Relaxed structures: Y2C

The crystal structure of Y2C was changed from R-3m to P-3m1, P63/mmc or Cmcm. The composition was held, and the atoms and the lattice relaxed within each structure's symmetry.

Y2C (R-3m), relaxed in SOGGA (VASP):
{"group": "R-3m", "cell": {"a": 3.553, "c": 18.252}, "sites": [["C", "3a", 0, 0, 0], ["Y", "6c", 0, 0, 0.2601]]}

Y2C (R-3m), relaxed in r2SCAN+SOC (our DFT code):
{"group": "R-3m", "cell": {"a": 3.617, "c": 18.397}, "sites": [["C", "3a", 0, 0, 0], ["Y", "6c", 0, 0, 0.2601]]}

Y2C (P-3m1), relaxed in SOGGA (VASP):
{"group": "P-3m1", "cell": {"a": 3.536, "c": 6.184}, "sites": [["C", "1a", 0, 0, 0], ["Y", "2d", "1/3", "2/3", 0.2166]]}

Y2C (P-3m1), relaxed in r2SCAN+SOC (our DFT code):
{"group": "P-3m1", "cell": {"a": 3.598, "c": 6.245}, "sites": [["C", "1a", 0, 0, 0], ["Y", "2d", "1/3", "2/3", 0.2162]]}

Y2C (P-3m1), relaxed in AM05 (SIESTA):
{"group": "P-3m1", "cell": {"a": 3.549, "c": 6.196}, "sites": [["C", "1a", 0, 0, 0], ["Y", "2d", "1/3", "2/3", 0.2168]]}

Y2C (P63/mmc), unstable to distortion according to a learned potential, relaxed in SOGGA (VASP):
{"group": "P6_3/mmc", "cell": {"a": 3.531, "c": 12.494}, "sites": [["C", "2a", 0, 0, 0], ["Y", "4f", "1/3", "2/3", 0.1068]]}

Y2C (P63/mmc), unstable to distortion according to a learned potential, relaxed in r2SCAN+SOC (our DFT code):
{"group": "P6_3/mmc", "cell": {"a": 3.589, "c": 12.519}, "sites": [["C", "2a", 0, 0, 0], ["Y", "4f", "1/3", "2/3", 0.1078]]}

Y2C (P63/mmc), unstable to distortion according to a learned potential, relaxed in AM05 (SIESTA):
{"group": "P6_3/mmc", "cell": {"a": 3.542, "c": 12.524}, "sites": [["C", "2a", 0, 0, 0], ["Y", "4f", "1/3", "2/3", 0.107]]}

Y2C (Cmcm), unstable to distortion according to a learned potential, relaxed in SOGGA (VASP):
{"group": "Cmcm", "cell": {"a": 3.503, "b": 15.389, "c": 5.039}, "sites": [["C", "4c", 0, 0.3131, 0.25], ["Y", "4c", 0, 0.0835, 0.75], ["Y", "4c", 0, 0.3005, 0.75]]}

Y2C (Cmcm), unstable to distortion according to a learned potential, relaxed in r2SCAN+SOC (our DFT code):
{"group": "Cmcm", "cell": {"a": 3.571, "b": 15.498, "c": 5.114}, "sites": [["C", "4c", 0, 0.3125, 0.25], ["Y", "4c", 0, 0.0831, 0.75], ["Y", "4c", 0, 0.3, 0.75]]}

Y2C (Cmcm), unstable to distortion according to a learned potential, relaxed in AM05 (SIESTA):
{"group": "Cmcm", "cell": {"a": 3.517, "b": 15.36, "c": 5.064}, "sites": [["C", "4c", 0, 0.3131, 0.25], ["Y", "4c", 0, 0.083, 0.75], ["Y", "4c", 0, 0.3009, 0.75]]}
